Relaxed structures: TaNb4N5

Biaxial strain was applied to TaNb4N5 in the (0001) plane. Positive strain is tensile. The atoms and the rest of the lattice relaxed, so that the only stress is the imposed one.

TaNb4N5 (P-6m2), +0.5% biaxial strain in the (0001) plane, relaxed in PBEsol (VASP):
{"group": "P-6m2", "cell": {"a": 2.947, "c": 14.272}, "sites": [["N", "1d", "1/3", "2/3", 0.5], ["N", "2h", "1/3", "2/3", 0.0996], ["N", "2h", "1/3", "2/3", 0.3002], ["Nb", "2i", "2/3", "1/3", 0.2003], ["Nb", "2i", "2/3", "1/3", 0.4001], ["Ta", "1e", "2/3", "1/3", 0]]}

TaNb4N5 (P-6m2), +1% biaxial strain in the (0001) plane, relaxed in PBEsol (VASP):
{"group": "P-6m2", "cell": {"a": 2.962, "c": 14.247}, "sites": [["N", "1d", "1/3", "2/3", 0.5], ["N", "2h", "1/3", "2/3", 0.0996], ["N", "2h", "1/3", "2/3", 0.3001], ["Nb", "2i", "2/3", "1/3", 0.2003], ["Nb", "2i", "2/3", "1/3", 0.4001], ["Ta", "1e", "2/3", "1/3", 0]]}

TaNb4N5 (P-6m2), +1.5% biaxial strain in the (0001) plane, relaxed in PBEsol (VASP):
{"group": "P-6m2", "cell": {"a": 2.976, "c": 14.222}, "sites": [["N", "1d", "1/3", "2/3", 0.5], ["N", "2h", "1/3", "2/3", 0.0996], ["N", "2h", "1/3", "2/3", 0.3001], ["Nb", "2i", "2/3", "1/3", 0.2003], ["Nb", "2i", "2/3", "1/3", 0.4001], ["Ta", "1e", "2/3", "1/3", 0]]}

TaNb4N5 (P-6m2), +1.5% biaxial strain in the (0001) plane, other dimensions held, relaxed in PBEsol (VASP):
{"group": "P-6m2", "cell": {"a": 2.976, "c": 14.298}, "sites": [["N", "1d", "1/3", "2/3", 0.5], ["N", "2h", "1/3", "2/3", 0.0996], ["N", "2h", "1/3", "2/3", 0.3001], ["Nb", "2i", "2/3", "1/3", 0.2003], ["Nb", "2i", "2/3", "1/3", 0.4001], ["Ta", "1e", "2/3", "1/3", 0]]}
